Relaxed structures: In6GaAs2Sb5

In In6GaAs2Sb5, every As atom was replaced by N or P. Each began in the structure of In6GaAs2Sb5, and the atoms and the lattice relaxed within its symmetry.

In6GaAs2Sb5 (R3m), relaxed in PBEsol (Quantum ESPRESSO):
{"group": "R3m", "cell": {"a": 4.484, "c": 76.931}, "sites": [["As", "3a", 0, 0, 0.6037], ["As", "3a", 0, 0, 0.8968], ["Ga", "3a", 0, 0, 0.5716], ["In", "3a", 0, 0, 0.1461], ["In", "3a", 0, 0, 0.2804], ["In", "3a", 0, 0, 0.4297], ["In", "3a", 0, 0, 0.7133], ["In", "3a", 0, 0, 0.8625], ["In", "3a", 0, 0, 0.9969], ["Sb", "3a", 0, 0, 0.0334], ["Sb", "3a", 0, 0, 0.1825], ["Sb", "3a", 0, 0, 0.3171], ["Sb", "3a", 0, 0, 0.4662], ["Sb", "3a", 0, 0, 0.7498]]}

In6GaN2Sb5 (R3m), unstable to distortion according to a learned potential, relaxed in PBEsol (Quantum ESPRESSO):
{"group": "R3m", "cell": {"a": 4.286, "c": 74.05}, "sites": [["Ga", "3a", 0, 0, 0.5734], ["In", "3a", 0, 0, 0.1519], ["In", "3a", 0, 0, 0.2706], ["In", "3a", 0, 0, 0.4317], ["In", "3a", 0, 0, 0.7116], ["In", "3a", 0, 0, 0.873], ["In", "3a", 0, 0, 0.9914], ["N", "3a", 0, 0, 0.599], ["N", "3a", 0, 0, 0.9015], ["Sb", "3a", 0, 0, 0.0292], ["Sb", "3a", 0, 0, 0.1892], ["Sb", "3a", 0, 0, 0.3091], ["Sb", "3a", 0, 0, 0.4692], ["Sb", "3a", 0, 0, 0.7492]]}

In6GaP2Sb5 (R3m), relaxed in PBEsol (Quantum ESPRESSO):
{"group": "R3m", "cell": {"a": 4.439, "c": 76.361}, "sites": [["Ga", "3a", 0, 0, 0.5719], ["In", "3a", 0, 0, 0.1473], ["In", "3a", 0, 0, 0.2786], ["In", "3a", 0, 0, 0.4301], ["In", "3a", 0, 0, 0.713], ["In", "3a", 0, 0, 0.8644], ["In", "3a", 0, 0, 0.9959], ["P", "3a", 0, 0, 0.6029], ["P", "3a", 0, 0, 0.8977], ["Sb", "3a", 0, 0, 0.0326], ["Sb", "3a", 0, 0, 0.1838], ["Sb", "3a", 0, 0, 0.3156], ["Sb", "3a", 0, 0, 0.4668], ["Sb", "3a", 0, 0, 0.7497]]}

In6GaP2Sb5 (R3m), held on the lattice of In6GaAs2Sb5, relaxed in r2SCAN (VASP):
{"group": "R3m", "cell": {"a": 4.513, "c": 77.341}, "sites": [["Ga", "3a", 0, 0, 0.5721], ["In", "3a", 0, 0, 0.1471], ["In", "3a", 0, 0, 0.2788], ["In", "3a", 0, 0, 0.43], ["In", "3a", 0, 0, 0.7129], ["In", "3a", 0, 0, 0.8641], ["In", "3a", 0, 0, 0.996], ["P", "3a", 0, 0, 0.6029], ["P", "3a", 0, 0, 0.8973], ["Sb", "3a", 0, 0, 0.0328], ["Sb", "3a", 0, 0, 0.1837], ["Sb", "3a", 0, 0, 0.3159], ["Sb", "3a", 0, 0, 0.4668], ["Sb", "3a", 0, 0, 0.7498]]}

In6GaP2Sb5 (R3m), held on the lattice of In6GaAs2Sb5, relaxed in PBEsol (Quantum ESPRESSO):
{"group": "R3m", "cell": {"a": 4.487, "c": 76.86}, "sites": [["Ga", "3a", 0, 0, 0.5719], ["In", "3a", 0, 0, 0.1472], ["In", "3a", 0, 0, 0.2787], ["In", "3a", 0, 0, 0.43], ["In", "3a", 0, 0, 0.7129], ["In", "3a", 0, 0, 0.8642], ["In", "3a", 0, 0, 0.9959], ["P", "3a", 0, 0, 0.6029], ["P", "3a", 0, 0, 0.8975], ["Sb", "3a", 0, 0, 0.0327], ["Sb", "3a", 0, 0, 0.1838], ["Sb", "3a", 0, 0, 0.3158], ["Sb", "3a", 0, 0, 0.4668], ["Sb", "3a", 0, 0, 0.7497]]}
